Relaxed structures: Cu2SnTe3

In Cu2SnTe3, one Sn atom in 5 was replaced by Si or Pb. All runs used one cell of 30 atoms, in which the atoms and the lattice relaxed.

Cu2SnTe3 (Cm), relaxed in r2SCAN+rVV10 (our DFT code):
{"group": "Cm", "cell": {"a": 7.436, "b": 12.916, "c": 4.338, "beta": 125.64}, "sites": [["Cu", "4b", 0.0005, 0.3299, 0.0002], ["Sn", "2a", 0.0274, 0, 0.0274], ["Te", "2a", 0.2207, 0.5, 0.2211], ["Te", "4b", 0.2781, 0.1801, 0.2782]]}

Cu2SnTe3 (Cm), relaxed in LDA (CP2K):
{"group": "Cm", "cell": {"a": 7.386, "b": 12.816, "c": 4.311, "beta": 125.69}, "sites": [["Cu", "4b", 0.0004, 0.33, 0.0004], ["Sn", "2a", 0.0268, 0, 0.0266], ["Te", "2a", 0.2199, 0.5, 0.22], ["Te", "4b", 0.2789, 0.1804, 0.279]]}

Si substituting for Sn in Cu2SnTe3 (Cm), 1 in 5, relaxed in r2SCAN (our DFT code):
30
Lattice="6.5079 -6.4458 3.0207 -6.5079 -6.4458 -3.0207 8.6761 0 -6.0389" pbc="T T T"
Te 0.166 -6.446 -7.496
Te 4.156 -6.446 -7.491
Cu 4.273 -8.615 -6.066
Cu 4.273 -4.277 -6.066
Te 2.14 -8.799 -4.659
Te 10.848 -8.776 -4.715
Te 6.466 -8.749 -4.737
Te 2.14 -4.093 -4.659
Te 6.466 -4.143 -4.737
Te 10.848 -4.116 -4.715
Sn -2.205 -6.446 -3.183
Sn 2.14 -6.446 -3.184
Sn 6.528 -6.446 -3.185
Sn 10.898 -6.446 -3.209
Cu 6.536 -10.71 -3.078
Cu 6.536 -2.181 -3.078
Cu 2.179 -10.729 -2.955
Cu 2.179 -2.162 -2.955
Te 4.391 -10.567 -1.671
Te 4.391 -2.325 -1.671
Te 0.01 -10.763 -1.554
Te 0.01 -2.128 -1.554
Te 4.338 -6.446 -1.352
Te -0.031 -6.446 -1.32
Te 8.726 -6.446 -1.339
Cu -0.012 -8.683 -0.009
Cu 4.375 -8.621 0.021
Cu 4.375 -4.271 0.021
Cu -0.012 -4.208 -0.009
Si 6.506 -6.446 2.881

Si substituting for Sn in Cu2SnTe3 (Cm), 1 in 5, relaxed in PBEsol (our DFT code):
30
Lattice="6.4636 -6.3923 2.9901 -6.4636 -6.3923 -2.9901 8.6138 0 -5.9708" pbc="T T T"
Te 0.166 -6.392 -7.388
Te 4.121 -6.392 -7.383
Cu 4.242 -8.541 -5.998
Cu 4.242 -4.244 -5.998
Te 6.418 -8.694 -4.7
Te 10.771 -8.723 -4.677
Te 6.418 -4.091 -4.7
Te 10.771 -4.062 -4.677
Te 2.123 -8.75 -4.624
Te 2.123 -4.034 -4.624
Sn 2.122 -6.392 -3.152
Sn 10.824 -6.392 -3.168
Sn -2.191 -6.392 -3.145
Sn 6.483 -6.392 -3.143
Cu 6.489 -10.622 -3.043
Cu 6.489 -2.162 -3.043
Cu 2.163 -10.639 -2.918
Cu 2.163 -2.145 -2.918
Te 4.361 -10.458 -1.666
Te 4.361 -2.327 -1.666
Te 0.009 -10.654 -1.551
Te 0.009 -2.131 -1.551
Te -0.03 -6.392 -1.281
Te 4.303 -6.392 -1.313
Te 8.666 -6.392 -1.294
Cu -0.012 -8.608 -0.011
Cu 4.347 -8.55 0.025
Cu -0.012 -4.176 -0.011
Cu 4.347 -4.234 0.025
Si 6.461 -6.392 2.857

Si substituting for Sn in Cu2SnTe3 (Cm), 1 in 5, relaxed in r2SCAN+rVV10 (our DFT code):
30
Lattice="6.4717 -6.412 3.0054 -6.4717 -6.412 -3.0054 8.6244 0 -6.0011" pbc="T T T"
Te 0.159 -6.412 -7.446
Te 4.131 -6.412 -7.438
Cu 4.246 -8.567 -6.028
Cu 4.246 -4.257 -6.028
Te 6.426 -8.707 -4.71
Te 10.784 -8.735 -4.687
Te 6.426 -4.117 -4.71
Te 10.784 -4.089 -4.687
Te 2.124 -8.761 -4.634
Te 2.124 -4.063 -4.634
Sn -2.194 -6.412 -3.166
Sn 2.126 -6.412 -3.171
Sn 6.493 -6.412 -3.165
Sn 10.836 -6.412 -3.19
Cu 6.497 -10.657 -3.06
Cu 6.497 -2.167 -3.06
Cu 2.166 -10.674 -2.933
Cu 2.166 -2.151 -2.933
Te 4.367 -10.506 -1.661
Te 4.367 -2.318 -1.661
Te 0.009 -10.702 -1.548
Te 0.009 -2.122 -1.548
Te -0.032 -6.412 -1.309
Te 4.311 -6.412 -1.339
Te 8.679 -6.412 -1.322
Cu -0.012 -8.636 -0.011
Cu 4.353 -8.575 0.025
Cu -0.012 -4.188 -0.011
Cu 4.353 -4.249 0.025
Si 6.47 -6.412 2.867

Si substituting for Sn in Cu2SnTe3 (Cm), 1 in 5, relaxed in HSE06 (our DFT code):
30
Lattice="6.5149 -6.4662 3.0391 -6.5149 -6.4662 -3.0391 8.6866 0 -6.0781" pbc="T T T"
Te 0.167 -6.466 -7.595
Te 4.167 -6.466 -7.588
Cu 8.674 -8.71 -6.082
Cu 4.28 -8.636 -6.097
Cu 4.28 -4.296 -6.097
Cu 8.674 -4.223 -6.082
Te 2.144 -8.791 -4.662
Te 6.477 -8.751 -4.738
Te 10.862 -8.775 -4.72
Te 6.477 -4.181 -4.738
Te 10.862 -4.158 -4.72
Te 2.144 -4.141 -4.662
Sn -2.21 -6.466 -3.218
Sn 2.142 -6.466 -3.208
Sn 6.534 -6.466 -3.222
Sn 10.913 -6.466 -3.245
Cu 6.543 -10.753 -3.088
Cu 6.543 -2.179 -3.088
Cu 2.177 -10.767 -2.972
Cu 2.177 -2.165 -2.972
Te 4.39 -10.629 -1.658
Te 4.39 -2.303 -1.658
Te 0.011 -10.826 -1.542
Te 0.011 -2.107 -1.542
Te -0.037 -6.466 -1.378
Te 4.348 -6.466 -1.409
Te 8.735 -6.466 -1.408
Cu 4.382 -8.645 0.028
Cu 4.382 -4.287 0.028
Si 6.515 -6.466 2.885

Si substituting for Sn in Cu2SnTe3 (Cm), 1 in 5, relaxed in LDA (CP2K):
30
Lattice="6.4376 -6.3642 2.9811 -6.4376 -6.3642 -2.9811 8.5805 0 -5.9557" pbc="T T T"
Te 0.156 -6.364 -7.379
Te 4.116 -6.364 -7.374
Cu 4.232 -8.501 -5.98
Cu 4.232 -4.228 -5.98
Te 10.728 -8.672 -4.655
Te 6.397 -8.646 -4.676
Te 6.397 -4.082 -4.676
Te 10.728 -4.056 -4.655
Te 2.118 -8.695 -4.605
Te 2.118 -4.033 -4.605
Sn 10.777 -6.364 -3.158
Sn -2.18 -6.364 -3.137
Sn 2.118 -6.364 -3.14
Sn 6.454 -6.364 -3.137
Cu 6.462 -10.579 -3.03
Cu 6.462 -2.149 -3.03
Cu 2.153 -10.592 -2.916
Cu 2.153 -2.137 -2.916
Te 4.34 -10.425 -1.655
Te 4.34 -2.304 -1.655
Te 0.008 -10.606 -1.548
Te 0.008 -2.123 -1.548
Te -0.028 -6.364 -1.296
Te 4.289 -6.364 -1.323
Te 8.627 -6.364 -1.309
Cu -0.011 -8.565 -0.012
Cu 4.326 -8.513 0.024
Cu -0.011 -4.164 -0.012
Cu 4.326 -4.215 0.024
Si 6.435 -6.364 2.842

Pb substituting for Sn in Cu2SnTe3 (Cm), 1 in 5, relaxed in r2SCAN (our DFT code):
30
Lattice="6.5517 -6.5199 3.0508 -6.5517 -6.5199 -3.0508 8.7307 0 -6.0909" pbc="T T T"
Te -0.087 -6.52 -7.39
Te 4.458 -6.52 -7.384
Cu 4.401 -8.748 -6.093
Cu 4.401 -4.292 -6.093
Te 2.197 -8.842 -4.762
Te 2.197 -4.198 -4.762
Te 6.571 -8.876 -4.712
Te 10.911 -8.854 -4.72
Te 6.571 -4.163 -4.712
Te 10.911 -4.186 -4.72
Sn -2.18 -6.52 -3.199
Sn 2.2 -6.52 -3.209
Sn 6.541 -6.52 -3.21
Sn 10.901 -6.52 -3.177
Cu 2.166 -10.796 -3.079
Cu 2.166 -2.243 -3.079
Cu 6.533 -10.824 -3.028
Cu 6.533 -2.216 -3.028
Te -0.01 -10.585 -1.763
Te -0.01 -2.455 -1.763
Te 4.335 -10.703 -1.689
Te 4.335 -2.336 -1.689
Te 0.017 -6.52 -1.36
Te 4.367 -6.52 -1.336
Te 8.703 -6.52 -1.34
Cu 4.356 -8.755 -0.007
Cu 0.007 -8.728 -0.012
Cu 0.007 -4.312 -0.012
Cu 4.356 -4.285 -0.007
Pb 6.56 -6.52 2.853

Pb substituting for Sn in Cu2SnTe3 (Cm), 1 in 5, relaxed in PBEsol (our DFT code):
30
Lattice="6.491 -6.4657 3.0194 -6.491 -6.4657 -3.0194 8.6537 0 -6.0369" pbc="T T T"
Te -0.076 -6.466 -7.293
Te 4.414 -6.466 -7.292
Cu 4.361 -8.677 -6.037
Cu 4.361 -4.255 -6.037
Te 2.179 -8.791 -4.731
Te 6.512 -8.825 -4.685
Te 10.814 -8.801 -4.695
Te 2.179 -4.141 -4.731
Te 6.512 -4.106 -4.685
Te 10.814 -4.13 -4.695
Sn -2.164 -6.466 -3.172
Sn 2.179 -6.466 -3.177
Sn 6.483 -6.466 -3.183
Sn 10.806 -6.466 -3.15
Cu 2.152 -10.711 -3.054
Cu 2.152 -2.22 -3.054
Cu 6.477 -10.731 -2.999
Cu 6.477 -2.2 -2.999
Te -0.007 -10.477 -1.758
Te -0.007 -2.455 -1.758
Te 4.297 -10.591 -1.69
Te 4.297 -2.341 -1.69
Te 0.01 -6.466 -1.32
Te 4.33 -6.466 -1.296
Te 8.628 -6.466 -1.303
Cu 0.005 -8.652 -0.007
Cu 4.314 -8.677 -0.01
Cu 0.005 -4.28 -0.007
Cu 4.314 -4.254 -0.01
Pb 6.497 -6.466 2.823

Pb substituting for Sn in Cu2SnTe3 (Cm), 1 in 5, relaxed in r2SCAN+rVV10 (our DFT code):
30
Lattice="6.5153 -6.4829 3.0309 -6.5153 -6.4829 -3.0309 8.6828 0 -6.0525" pbc="T T T"
Te -0.079 -6.483 -7.341
Te 4.426 -6.483 -7.335
Cu 4.377 -8.697 -6.053
Cu 4.377 -4.269 -6.053
Te 2.185 -8.798 -4.734
Te 6.535 -8.833 -4.686
Te 10.851 -8.81 -4.694
Te 2.185 -4.168 -4.734
Te 10.851 -4.156 -4.694
Te 6.535 -4.133 -4.686
Sn -2.17 -6.483 -3.182
Sn 2.187 -6.483 -3.19
Sn 6.504 -6.483 -3.193
Sn 10.841 -6.483 -3.16
Cu 2.156 -10.739 -3.059
Cu 2.156 -2.227 -3.059
Cu 6.498 -10.764 -3.006
Cu 6.498 -2.202 -3.006
Te -0.009 -10.521 -1.753
Te -0.009 -2.445 -1.753
Te 4.312 -10.636 -1.682
Te 4.312 -2.33 -1.682
Te 0.015 -6.483 -1.345
Te 4.344 -6.483 -1.322
Te 8.654 -6.483 -1.327
Cu 0.007 -8.676 -0.008
Cu 4.331 -8.702 -0.005
Cu 0.007 -4.29 -0.008
Cu 4.331 -4.264 -0.005
Pb 6.522 -6.483 2.829

Pb substituting for Sn in Cu2SnTe3 (Cm), 1 in 5, relaxed in HSE06 (our DFT code):
30
Lattice="6.5824 -6.5282 3.0561 -6.5824 -6.5282 -3.0561 8.7765 0 -6.1122" pbc="T T T"
Te -0.063 -6.528 -7.479
Te 4.451 -6.528 -7.478
Cu 4.413 -8.752 -6.105
Cu 4.413 -4.304 -6.105
Te 2.203 -8.831 -4.745
Te 6.597 -8.847 -4.714
Te 10.968 -8.835 -4.719
Te 2.203 -4.226 -4.745
Te 6.597 -4.209 -4.714
Te 10.968 -4.222 -4.719
Sn -2.188 -6.528 -3.217
Sn 2.208 -6.528 -3.236
Sn 6.578 -6.528 -3.23
Sn 10.955 -6.528 -3.211
Cu 2.186 -10.82 -3.068
Cu 2.186 -2.237 -3.068
Cu 6.57 -10.84 -3.038
Cu 6.57 -2.216 -3.038
Te -0.005 -10.659 -1.727
Te 4.372 -10.75 -1.669
Te -0.005 -2.397 -1.727
Te 4.372 -2.307 -1.669
Te 0.019 -6.528 -1.418
Te 4.389 -6.528 -1.406
Te 8.756 -6.528 -1.402
Cu 4.38 -8.758 0.003
Cu 0.005 -8.736 0.001
Cu 0.005 -4.32 0.001
Cu 4.38 -4.299 0.003
Pb 6.582 -6.528 2.849

Pb substituting for Sn in Cu2SnTe3 (Cm), 1 in 5, relaxed in LDA (CP2K):
30
Lattice="6.4669 -6.4281 3.0081 -6.4669 -6.4281 -3.0081 8.6197 0 -6.0099" pbc="T T T"
Te -0.066 -6.428 -7.293
Te 4.379 -6.428 -7.29
Cu 4.335 -8.621 -6.012
Cu 4.335 -4.235 -6.012
Te 6.481 -8.758 -4.663
Te 2.165 -8.732 -4.699
Te 10.772 -8.741 -4.669
Te 2.165 -4.124 -4.699
Te 6.481 -4.098 -4.663
Te 10.772 -4.115 -4.669
Sn -2.155 -6.428 -3.159
Sn 2.167 -6.428 -3.164
Sn 6.46 -6.428 -3.166
Sn 10.765 -6.428 -3.143
Cu 2.147 -10.656 -3.032
Cu 6.454 -10.671 -2.991
Cu 2.147 -2.201 -3.032
Cu 6.454 -2.185 -2.991
Te -0.006 -10.456 -1.727
Te 4.288 -10.541 -1.673
Te -0.006 -2.4 -1.727
Te 4.288 -2.315 -1.673
Te 0.009 -6.428 -1.329
Te 4.312 -6.428 -1.31
Te 8.601 -6.428 -1.315
Cu 0.005 -8.605 -0.007
Cu 4.301 -8.622 -0.006
Cu 0.005 -4.251 -0.007
Cu 4.301 -4.234 -0.006
Pb 6.471 -6.428 2.827
